Ba2Pd3O5 (Cmmm)

Ba2Pd3O5 was derived from Ba2Cu3O5 (Cmmm) by replacing Cu by Pd.

The geometry is from PBEsol (VASP, 520 eV cutoff) under symmetry constraints. Values from the machine-learned potential PET-OMat-S, r2SCAN (VASP) and vdW-DF3-opt2 (Quantum ESPRESSO) follow a separate relaxation.

Computing times, on virtual CPUs of a shared Intel Xeon server
Method | k-points | One run
PBEsol (VASP) | 8×8×8 | not given
vdW-DF3-opt2 (Quantum ESPRESSO) | 8×8×8 | 2.4 min on 16 CPUs
r2SCAN (VASP) | 8×8×8 | not given
HSE06 (VASP) | 8×8×8 | not given
PET-OMat-S | n/a | under 1 s on 1 CPU
One run is the wall time to compute the 10-atom cell from scratch, at fixed geometry with those k-points, plus any analysis of its bands, orbitals and charges, which differs between methods. HSE06 (VASP) takes its exact exchange from every second k-point along each axis.

A machine-learned potential finds that this structure, once disturbed, distorts and gains at least 17 meV per atom. vdW-DF3-opt2 is a nonlocal van der Waals functional of the third generation, whose exchange and kernel were fitted together to molecular dimers. The density of states is a broadened average over interpolated bands, and can be 20% or more from the value at the Fermi level itself.

Method | Formation energy (eV/atom) | Volume per atom (Å³) | Density of states at E_F (states/eV per atom)
PBEsol | −1.384 | 15.58 | 0.60
PET-OMat-S | n/a | 16.62 | n/a
r2SCAN | −1.519 | 16.01 | 0.56
vdW-DF3-opt2 | n/a | 16.07 | 0.65

It has no band gap in PBEsol, and the states at the Fermi level are mainly Pd d and O p.

At 0 K, PET-OMat-S finds it unstable, with imaginary vibration at the zone centre (down to 139i cm⁻¹).

The crystal is orthorhombic (Cmmm). Its primitive cell in extended XYZ format, in Å:
10
Lattice="0 0 -3.7449 -4.0348 0 0 -2.0174 10.3133 0" pbc="T T T"
O 0 0 -1.872
O -4.035 4.265 -1.872
O -2.017 6.049 -1.872
O -4.035 8.29 -1.872
O -2.017 2.024 -1.872
Pd -2.017 0 -1.872
Pd -4.035 6.281 -1.872
Pd -2.017 4.032 -1.872
Ba -4.035 2.069 0
Ba -2.017 8.244 0